Relaxed structures: Cu2HgGeS4

In Cu2HgGeS4, one S atom in 16 (site 2 of 3) was replaced by Se, Br or Te. All runs used one cell of 32 atoms, in which the atoms and the lattice relaxed.

Cu2HgGeS4 (Pmn21), relaxed in r2SCAN+D3(BJ):
{"group": "Pmn2_1", "cell": {"a": 7.66, "b": 6.501, "c": 6.284}, "sites": [["Cu", "4b", 0.2494, 0.8299, 0.0012], ["Ge", "2a", 0, 0.3225, 0.0049], ["Hg", "2a", 0, 0.6551, 0.4959], ["S", "2a", 0, 0.2907, 0.6494], ["S", "2a", 0, 0.6576, 0.0926], ["S", "4b", 0.2301, 0.1552, 0.1401]]}

Cu2HgGeS4 (Pmn21), relaxed in r2SCANh+SOC:
{"group": "Pmn2_1", "cell": {"a": 7.68, "b": 6.543, "c": 6.307}, "sites": [["Cu", "4b", 0.2494, 0.8292, 0.0008], ["Ge", "2a", 0, 0.3229, 0.0049], ["Hg", "2a", 0, 0.6552, 0.4973], ["S", "2a", 0, 0.2947, 0.651], ["S", "2a", 0, 0.6539, 0.0959], ["S", "4b", 0.2301, 0.1571, 0.1373]]}

Se substituting for S (site 2 of 3) in Cu2HgGeS4 (Pmn21), 1 in 16, relaxed in r2SCAN:
32
Lattice="0 6.5471 6.3336 0 -6.5645 6.3517 7.7306 0.0087 -6.3426" pbc="T T T"
Cu 5.672 1.074 -3.115
S 3.864 -1.906 -0.951
S 5.943 1.018 -0.852
Cu 1.939 -1.099 -0.01
Cu 5.807 -1.128 -0.009
Hg 3.838 2.27 0.02
S 2.11 -1.026 2.286
S 5.638 -1.024 2.279
Se 0 1.881 2.266
S 5.62 5.53 2.277
S 3.84 -4.307 2.579
S 3.891 2.248 2.57
Ge 3.874 -2.123 3.143
Cu 5.806 1.105 3.142
Ge 3.856 4.433 3.134
Hg 0 -2.245 3.162
Cu 2.058 1.065 3.228
S 1.777 -5.547 5.433
S 3.867 -1.915 5.392
S 5.953 1.009 5.424
S 1.787 1.009 5.49
S 0 -2.246 5.718
S 0 4.312 5.778
Ge 0 -4.438 6.258
Cu 1.924 -1.137 6.334
Cu 5.791 -1.107 6.333
Ge 0 2.113 6.308
Hg 3.892 2.261 6.362
S 2.093 -1.033 8.621
S 0 1.906 8.555
Cu 1.924 1.096 9.485
Hg 0 -2.222 9.573

Se substituting for S (site 2 of 3) in Cu2HgGeS4 (Pmn21), 1 in 16, relaxed in PBEsol:
32
Lattice="0 6.5067 6.2814 0 -6.5243 6.2997 7.6681 0.0088 -6.2905" pbc="T T T"
Cu 5.621 1.058 -3.088
S 3.832 -1.884 -0.916
S 5.876 0.999 -0.849
Cu 1.919 -1.086 -0.009
Cu 5.762 -1.118 -0.007
Hg 3.807 2.269 0.011
S 2.075 -1.01 2.261
S 5.611 -1.004 2.254
Se 0 1.85 2.272
S 5.593 5.505 2.251
S 3.808 -4.311 2.549
S 3.86 2.205 2.54
Hg 0 -2.244 3.133
Ge 3.844 -2.117 3.116
Cu 5.757 1.095 3.116
Ge 3.824 4.398 3.107
Cu 2.047 1.049 3.203
S 1.782 -5.524 5.383
S 3.836 -1.893 5.375
S 1.793 0.99 5.442
S 5.886 0.992 5.374
S 0 -2.2 5.666
S 0 4.32 5.721
Ge 0 -4.402 6.205
Cu 1.906 -1.127 6.284
Cu 5.749 -1.095 6.282
Ge 0 2.11 6.251
Hg 3.861 2.261 6.302
S 2.057 -1.013 8.545
S 0 1.888 8.508
Cu 1.911 1.086 9.407
Hg 0 -2.222 9.486

Se substituting for S (site 2 of 3) in Cu2HgGeS4 (Pmn21), 1 in 16, relaxed in HSE06:
32
Lattice="0 6.6023 6.3621 0 -6.614 6.3742 7.7564 0.0058 -6.3682" pbc="T T T"
Cu 5.695 1.096 -3.124
S 3.877 -1.956 -0.976
S 5.968 1.047 -0.825
Cu 1.943 -1.122 -0.006
Cu 5.829 -1.149 -0.004
Hg 3.854 2.291 0
S 2.118 -1.052 2.325
S 5.654 -1.05 2.321
Se 0 1.92 2.259
S 5.639 5.557 2.319
S 3.899 2.311 2.55
S 3.857 -4.298 2.556
Ge 3.871 4.468 3.149
Hg 0 -2.265 3.159
Ge 3.886 -2.14 3.155
Cu 2.062 1.091 3.244
Cu 5.82 1.132 3.157
S 3.879 -1.962 5.393
S 1.782 -5.567 5.481
S 1.788 1.042 5.543
S 5.974 1.041 5.475
S 0 -2.305 5.713
S 0 4.306 5.769
Ge 0 -4.472 6.283
Ge 0 2.136 6.336
Cu 1.928 -1.155 6.364
Cu 5.814 -1.128 6.362
Hg 3.903 2.285 6.368
S 0 1.96 8.572
S 2.102 -1.056 8.689
Cu 1.937 1.126 9.525
Hg 0 -2.248 9.587

Se substituting for S (site 2 of 3) in Cu2HgGeS4 (Pmn21), 1 in 16, relaxed in r2SCANh+SOC:
32
Lattice="0 6.5494 6.3262 0 -6.5635 6.3409 7.7045 0.007 -6.3335" pbc="T T T"
Cu 5.654 1.079 -3.107
S 3.851 -1.93 -0.96
S 5.922 1.028 -0.836
Cu 1.931 -1.105 -0.006
Cu 5.787 -1.135 -0.004
Hg 3.829 2.27 0.013
S 2.099 -1.036 2.297
S 5.621 -1.033 2.292
Se 0 1.899 2.254
S 5.605 5.52 2.29
S 3.875 2.269 2.545
S 3.83 -4.288 2.552
Ge 3.86 -2.125 3.138
Cu 5.784 1.115 3.141
Ge 3.844 4.431 3.13
Hg 0 -2.244 3.154
Cu 2.05 1.072 3.227
S 1.775 -5.533 5.438
S 3.854 -1.938 5.374
S 5.929 1.023 5.431
S 1.782 1.021 5.497
S 0 -2.266 5.692
S 0 4.295 5.745
Ge 0 -4.436 6.248
Cu 1.917 -1.142 6.33
Cu 5.773 -1.112 6.328
Ge 0 2.118 6.3
Hg 3.875 2.263 6.346
S 0 1.933 8.534
S 2.084 -1.04 8.626
Hg 0 -2.223 9.548
Cu 1.92 1.108 9.475

Br substituting for S (site 2 of 3) in Cu2HgGeS4 (Pmn21), 1 in 16, relaxed in r2SCAN:
32
Lattice="0 6.5423 6.39 0 -6.6085 6.459 7.7258 0.0331 -6.4245" pbc="T T T"
Cu 5.525 1.024 -3.006
S 3.867 -1.939 -0.986
S 5.896 1.009 -0.778
Cu 5.829 -1.176 -0.034
Cu 1.976 -1.075 -0.018
Hg 3.724 2.263 -0.005
S 5.647 -1.083 2.265
S 2.146 -1.002 2.292
S 5.58 5.574 2.257
S 3.857 -4.324 2.59
Br 0 1.919 2.614
S 3.869 2.251 2.555
Hg 0 -2.205 3.147
Cu 5.776 1.079 3.089
Ge 3.868 -2.147 3.185
Ge 3.858 4.428 3.15
Cu 2.2 0.991 3.419
S 1.801 -5.641 5.404
S 3.859 -1.972 5.439
S 5.925 0.935 5.37
S 1.83 0.976 5.646
S 0 -2.238 5.678
S 0 4.301 5.926
Ge 0 -4.487 6.298
Cu 1.897 -1.209 6.391
Cu 5.75 -1.109 6.406
Ge 0 2.067 6.383
Hg 4.002 2.23 6.42
S 0 1.899 8.636
S 2.079 -1.116 8.689
Cu 1.95 1.046 9.513
Hg 0 -1.93 9.905

Br substituting for S (site 2 of 3) in Cu2HgGeS4 (Pmn21), 1 in 16, relaxed in PBEsol:
32
Lattice="0 6.5083 6.3322 0 -6.5661 6.3923 7.664 0.0289 -6.3623" pbc="T T T"
Cu 5.496 1.011 -2.995
S 3.835 -1.92 -0.94
S 5.832 0.99 -0.785
Cu 5.775 -1.161 -0.03
Cu 1.951 -1.071 -0.013
Hg 3.708 2.26 -0.011
S 5.61 -1.056 2.236
S 5.565 5.547 2.236
S 2.099 -0.99 2.266
S 3.838 2.211 2.527
S 3.826 -4.326 2.557
Br 0 1.92 2.564
Hg 0 -2.223 3.118
Cu 5.727 1.07 3.065
Ge 3.832 4.398 3.127
Ge 3.832 -2.139 3.157
Cu 2.168 0.982 3.367
S 5.858 0.921 5.325
S 1.806 -5.616 5.355
S 3.829 -1.948 5.422
S 0 -2.184 5.629
S 1.832 0.961 5.577
S 0 4.312 5.868
Ge 0 -4.447 6.233
Cu 1.889 -1.19 6.332
Cu 5.713 -1.1 6.349
Ge 0 2.064 6.314
Hg 3.956 2.231 6.351
S 2.054 -1.084 8.598
S 0 1.879 8.58
Cu 1.937 1.041 9.427
Hg 0 -1.917 9.796

Te substituting for S (site 2 of 3) in Cu2HgGeS4 (Pmn21), 1 in 16, relaxed in r2SCAN:
32
Lattice="0 6.556 6.3612 0 -6.5957 6.4027 7.7736 0.0199 -6.3819" pbc="T T T"
Cu 5.588 1.038 -3.057
S 3.882 -1.911 -0.96
S 5.957 1.021 -0.808
Cu 5.847 -1.151 -0.011
Cu 1.967 -1.081 -0.007
Hg 3.817 2.29 0.021
S 2.157 -1.044 2.307
S 5.664 -1.033 2.282
Te 0 1.848 2.337
S 5.616 5.532 2.287
S 3.835 -4.33 2.593
S 3.939 2.246 2.573
Hg 0 -2.233 3.128
Cu 5.852 1.098 3.132
Ge 3.86 4.429 3.145
Ge 3.914 -2.147 3.166
Cu 2.185 1.018 3.325
S 1.791 -5.578 5.429
S 3.892 -1.931 5.422
S 5.982 0.998 5.409
S 1.816 1.001 5.574
S 0 -2.244 5.694
S 0 4.338 5.855
Ge 0 -4.443 6.207
Ge 0 2.117 6.344
Cu 1.927 -1.171 6.37
Cu 5.806 -1.101 6.375
Hg 3.956 2.271 6.403
S 0 1.902 8.593
S 2.109 -1.052 8.663
Cu 1.922 1.078 9.514
Hg 0 -2.173 9.687

Te substituting for S (site 2 of 3) in Cu2HgGeS4 (Pmn21), 1 in 16, relaxed in PBEsol:
32
Lattice="0 6.514 6.3095 0 -6.5519 6.3489 7.7108 0.019 -6.3292" pbc="T T T"
Cu 5.535 1.021 -3.028
S 3.851 -1.887 -0.923
S 5.888 0.998 -0.804
Cu 1.948 -1.067 -0.004
Cu 5.801 -1.144 -0.009
Hg 3.789 2.286 0.01
S 2.122 -1.025 2.281
S 5.639 -1.015 2.256
Te 0 1.819 2.336
S 5.589 5.508 2.261
S 3.907 2.202 2.541
S 3.804 -4.331 2.561
Hg 0 -2.227 3.097
Ge 3.883 -2.141 3.14
Cu 5.803 1.088 3.105
Ge 3.828 4.392 3.12
Cu 2.176 1.002 3.302
S 1.796 -5.551 5.379
S 3.86 -1.906 5.406
S 5.915 0.982 5.359
S 1.822 0.979 5.525
S 0 -2.194 5.64
S 0 4.348 5.802
Ge 0 -4.404 6.153
Cu 1.91 -1.163 6.32
Cu 5.763 -1.086 6.325
Ge 0 2.114 6.284
Hg 3.922 2.267 6.339
S 0 1.888 8.544
S 2.072 -1.034 8.585
Cu 1.908 1.069 9.434
Hg 0 -2.164 9.606

Te substituting for S (site 2 of 3) in Cu2HgGeS4 (Pmn21), 1 in 16, relaxed in r2SCAN+D3(BJ):
32
Lattice="0 6.5116 6.3276 0 -6.5527 6.3706 7.7268 0.0206 -6.3491" pbc="T T T"
Cu 5.553 1.031 -3.036
S 3.858 -1.895 -0.955
S 5.917 1.013 -0.803
Cu 1.956 -1.074 -0.004
Cu 5.811 -1.148 -0.01
Hg 3.791 2.276 0.022
S 2.143 -1.036 2.292
S 5.633 -1.026 2.266
Te 0 1.835 2.326
S 5.584 5.496 2.271
S 3.811 -4.307 2.579
S 3.915 2.225 2.557
Hg 0 -2.216 3.111
Ge 3.891 -2.135 3.149
Cu 5.817 1.091 3.115
Ge 3.836 4.397 3.128
Cu 2.173 1.01 3.313
S 1.783 -5.543 5.399
S 3.868 -1.916 5.394
S 5.944 0.989 5.378
S 1.809 0.993 5.546
S 0 -2.224 5.662
S 0 4.314 5.827
Ge 0 -4.413 6.176
Cu 1.915 -1.168 6.339
Cu 5.771 -1.094 6.345
Ge 0 2.103 6.31
Hg 3.936 2.256 6.371
S 0 1.888 8.549
S 2.093 -1.046 8.615
Cu 1.91 1.071 9.465
Hg 0 -2.153 9.645

Te substituting for S (site 2 of 3) in Cu2HgGeS4 (Pmn21), 1 in 16, relaxed in HSE06:
32
Lattice="0 6.6135 6.3945 0 -6.6409 6.4231 7.7927 0.0137 -6.4088" pbc="T T T"
Cu 5.603 1.058 -3.063
S 3.893 -1.962 -0.988
S 5.982 1.051 -0.782
Cu 5.863 -1.173 -0.004
Cu 1.968 -1.103 -0.004
Hg 3.838 2.309 0
S 2.159 -1.065 2.346
S 5.676 -1.055 2.328
Te 0 1.869 2.333
S 5.634 5.563 2.331
S 3.856 -4.314 2.566
S 3.937 2.313 2.551
Hg 0 -2.248 3.134
Cu 5.856 1.131 3.145
Ge 3.919 -2.16 3.178
Ge 3.874 4.467 3.163
Cu 2.19 1.045 3.346
S 3.9 -1.976 5.421
S 1.797 -5.59 5.471
S 5.996 1.037 5.457
S 1.811 1.037 5.627
S 0 -2.306 5.694
S 0 4.332 5.843
Ge 0 -4.48 6.234
Cu 1.93 -1.186 6.405
Cu 5.825 -1.117 6.405
Ge 0 2.146 6.378
Hg 3.955 2.295 6.409
S 0 1.969 8.615
S 2.117 -1.069 8.737
Cu 1.937 1.117 9.554
Hg 0 -2.207 9.697

Te substituting for S (site 2 of 3) in Cu2HgGeS4 (Pmn21), 1 in 16, relaxed in r2SCANh+SOC:
32
Lattice="0 6.5597 6.3566 0 -6.5926 6.3909 7.7433 0.0164 -6.3738" pbc="T T T"
Cu 5.566 1.041 -3.048
S 3.867 -1.937 -0.971
S 5.935 1.033 -0.793
Cu 5.824 -1.157 -0.005
Cu 1.959 -1.087 -0.003
Hg 3.807 2.288 0.013
S 2.143 -1.053 2.318
S 5.644 -1.04 2.297
Te 0 1.863 2.328
S 5.6 5.524 2.301
S 3.917 2.269 2.547
S 3.827 -4.307 2.565
Hg 0 -2.231 3.123
Cu 5.824 1.111 3.13
Ge 3.847 4.428 3.144
Ge 3.896 -2.148 3.161
Cu 2.177 1.024 3.326
S 1.789 -5.562 5.432
S 3.876 -1.953 5.403
S 5.955 1.014 5.414
S 1.808 1.016 5.581
S 0 -2.263 5.669
S 0 4.321 5.823
Ge 0 -4.442 6.199
Ge 0 2.125 6.339
Cu 1.919 -1.174 6.368
Cu 5.785 -1.104 6.371
Hg 3.936 2.272 6.387
S 0 1.934 8.575
S 2.1 -1.056 8.671
Cu 1.92 1.094 9.504
Hg 0 -2.173 9.662
